Relaxed structures: VNiGa

Films of VNiGa with (110) faces were cut to different thicknesses. Each has the bulk's composition, and bare surfaces. The in-plane lattice was held at the bulk's, and all atoms relaxed.

VNiGa (I4mm), relaxed in PBEsol:
{"group": "I4mm", "cell": {"a": 2.668, "c": 10.327}, "sites": [["Ga", "2a", 0, 0, 0.3197], ["Ni", "2a", 0, 0, 0.6622], ["V", "2a", 0, 0, 0.0001]]}

VNiGa (I4mm), relaxed in r2SCAN+rVV10:
{"group": "I4mm", "cell": {"a": 2.668, "c": 10.353}, "sites": [["Ga", "2a", 0, 0, 0.319], ["Ni", "2a", 0, 0, 0.6632], ["V", "2a", 0, 0, 0.9997]]}

The (110) surface of VNiGa (I4mm), 3.8 Å film, relaxed in r2SCAN:
6
Lattice="3.7856 0 0 -1.8928 5.19 0 0 0 14.8868" pbc="T T F"
Ga 1.893 3.246 6.293
Ni 0 1.753 6.627
V 1.893 0.004 6.661
V 0 0.004 8.225
Ni 1.893 1.753 8.26
Ga 0 3.246 8.594

The (110) surface of VNiGa (I4mm), 3.8 Å film, relaxed in PBEsol:
6
Lattice="3.7737 0 0 -1.8868 5.1634 0 0 0 14.8868" pbc="T T F"
Ga 1.887 3.234 6.305
Ni 0 1.738 6.624
V 1.887 0.005 6.674
V 0 0.005 8.213
Ni 1.887 1.738 8.263
Ga 0 3.234 8.582

The (110) surface of VNiGa (I4mm), 3.8 Å film, relaxed in r2SCAN+rVV10:
6
Lattice="3.7733 0 0 -1.8867 5.1764 0 0 0 14.8868" pbc="T T F"
Ga 1.887 3.238 6.293
Ni 0 1.748 6.626
V 1.887 0.005 6.657
V 0 0.005 8.23
Ni 1.887 1.748 8.26
Ga 0 3.238 8.594

The (110) surface of VNiGa (I4mm), 7.5 Å film, relaxed in r2SCAN:
12
Lattice="3.7856 0 0 -1.8928 5.19 0 0 0 18.6605" pbc="T T F"
Ga 1.893 3.242 6.268
V 1.893 0.082 6.636
Ni 0 1.724 6.64
Ni 1.893 1.691 8.397
Ga 0 3.31 8.365
V 1.893 5.148 8.351
Ni 0 1.691 10.264
Ga 1.893 3.31 10.296
V 0 5.148 10.31
V 0 0.082 12.025
Ni 1.893 1.724 12.021
Ga 0 3.242 12.392

The (110) surface of VNiGa (I4mm), 7.5 Å film, relaxed in PBEsol:
12
Lattice="3.7737 0 0 -1.8868 5.1634 0 0 0 18.6605" pbc="T T F"
Ga 1.887 3.227 6.275
V 1.887 0.079 6.641
Ni 0 1.707 6.65
Ni 1.887 1.675 8.406
Ga 0 3.302 8.367
V 1.887 5.128 8.351
Ni 0 1.675 10.255
Ga 1.887 3.302 10.293
V 0 5.128 10.309
V 0 0.079 12.02
Ni 1.887 1.707 12.01
Ga 0 3.227 12.385

The (110) surface of VNiGa (I4mm), 7.5 Å film, relaxed in r2SCAN+rVV10:
12
Lattice="3.7733 0 0 -1.8867 5.1764 0 0 0 18.6605" pbc="T T F"
Ga 1.887 3.235 6.274
V 1.887 0.082 6.634
Ni 0 1.718 6.644
Ni 1.887 1.687 8.401
Ga 0 3.301 8.367
V 1.887 5.134 8.354
Ni 0 1.687 10.26
Ga 1.887 3.301 10.294
V 0 5.134 10.306
V 0 0.082 12.026
Ni 1.887 1.718 12.016
Ga 0 3.235 12.387

The (110) surface of VNiGa (I4mm), 11.3 Å film, relaxed in r2SCAN:
18
Lattice="3.7856 0 0 -1.8928 5.19 0 0 0 22.4342" pbc="T T F"
Ga 1.893 3.252 6.259
V 1.893 0.087 6.632
Ni 0 1.732 6.632
V 1.893 5.143 8.34
Ni 1.893 1.701 8.395
Ga 0 3.308 8.365
Ni 0 1.674 10.274
Ga 1.893 3.308 10.28
V 0 5.184 10.264
Ni 1.893 1.674 12.16
Ga 0 3.308 12.154
V 1.893 5.184 12.171
Ni 0 1.701 14.039
Ga 1.893 3.308 14.069
V 0 5.143 14.094
V 0 0.087 15.802
Ni 1.893 1.732 15.802
Ga 0 3.252 16.175

The (110) surface of VNiGa (I4mm), 11.3 Å film, relaxed in PBEsol:
18
Lattice="3.7737 0 0 -1.8868 5.1634 0 0 0 22.4342" pbc="T T F"
Ga 1.887 3.238 6.269
V 1.887 0.086 6.641
Ni 0 1.714 6.646
V 1.887 5.119 8.345
Ni 1.887 1.685 8.409
Ga 0 3.299 8.372
V 1.887 0.002 10.265
Ni 0 1.655 10.276
Ga 1.887 3.299 10.285
Ga 0 3.299 12.149
V 0 0.002 12.169
Ni 1.887 1.655 12.158
Ni 0 1.685 14.025
Ga 1.887 3.299 14.062
V 0 5.119 14.09
V 0 0.086 15.793
Ni 1.887 1.714 15.788
Ga 0 3.238 16.166

The (110) surface of VNiGa (I4mm), 11.3 Å film, relaxed in r2SCAN+rVV10:
18
Lattice="3.7733 0 0 -1.8867 5.1764 0 0 0 22.4342" pbc="T T F"
Ga 1.887 3.244 6.269
V 1.887 0.086 6.636
Ni 0 1.727 6.642
V 1.887 5.129 8.348
Ni 1.887 1.697 8.404
Ga 0 3.3 8.372
Ni 0 1.67 10.276
Ga 1.887 3.299 10.283
V 0 5.17 10.266
Ni 1.887 1.67 12.158
Ga 0 3.299 12.151
V 1.887 5.17 12.168
Ni 0 1.697 14.03
Ga 1.887 3.3 14.062
V 0 5.129 14.086
V 0 0.086 15.799
Ni 1.887 1.727 15.792
Ga 0 3.244 16.165

The (110) surface of VNiGa (I4mm), 15.1 Å film, relaxed in r2SCAN:
24
Lattice="3.7856 0 0 -1.8928 5.19 0 0 0 26.2078" pbc="T T F"
Ga 1.893 3.254 6.251
V 1.893 0.092 6.628
Ni 0 1.734 6.624
V 1.893 5.147 8.338
Ni 1.893 1.702 8.389
Ga 0 3.31 8.356
Ni 0 1.679 10.263
Ga 1.893 3.309 10.271
V 0 5.185 10.256
Ni 1.893 1.686 12.152
Ga 0 3.305 12.156
V 1.893 5.18 12.155
Ni 0 1.686 14.056
Ga 1.893 3.305 14.051
V 0 5.18 14.053
Ni 1.893 1.679 15.945
Ga 0 3.309 15.937
V 1.893 5.185 15.952
Ni 0 1.702 17.819
Ga 1.893 3.31 17.852
V 0 5.147 17.87
V 0 0.092 19.579
Ni 1.893 1.734 19.584
Ga 0 3.254 19.957

The (110) surface of VNiGa (I4mm), 15.1 Å film, relaxed in PBEsol:
24
Lattice="3.7737 0 0 -1.8868 5.1634 0 0 0 26.2078" pbc="T T F"
Ga 1.887 3.239 6.268
V 1.887 0.09 6.646
Ni 0 1.716 6.645
V 1.887 5.123 8.349
Ni 1.887 1.686 8.409
Ga 0 3.301 8.37
V 1.887 0.003 10.264
Ni 0 1.661 10.272
Ga 1.887 3.3 10.281
Ni 1.887 1.667 12.155
Ga 0 3.294 12.159
V 1.887 5.158 12.157
Ga 1.887 3.294 14.049
Ni 0 1.667 14.053
V 0 5.158 14.05
V 0 0.003 15.943
Ni 1.887 1.661 15.935
Ga 0 3.3 15.927
Ni 0 1.686 17.799
Ga 1.887 3.301 17.838
V 0 5.123 17.859
V 0 0.09 19.562
Ni 1.887 1.716 19.563
Ga 0 3.239 19.94

The (110) surface of VNiGa (I4mm), 15.1 Å film, relaxed in r2SCAN+rVV10:
24
Lattice="3.7733 0 0 -1.8867 5.1764 0 0 0 26.2078" pbc="T T F"
Ga 1.887 3.246 6.267
V 1.887 0.091 6.638
Ni 0 1.728 6.64
Ni 1.887 1.698 8.403
Ga 0 3.303 8.369
V 1.887 5.133 8.352
Ni 0 1.675 10.271
Ga 1.887 3.3 10.279
V 0 5.171 10.265
Ni 1.887 1.682 12.156
Ga 0 3.296 12.159
V 1.887 5.166 12.158
Ga 1.887 3.296 14.049
Ni 0 1.682 14.052
V 0 5.166 14.05
Ni 1.887 1.675 15.937
Ga 0 3.3 15.928
V 1.887 5.171 15.942
Ni 0 1.698 17.804
Ga 1.887 3.303 17.838
V 0 5.133 17.856
V 0 0.091 19.57
Ni 1.887 1.728 19.568
Ga 0 3.246 19.941
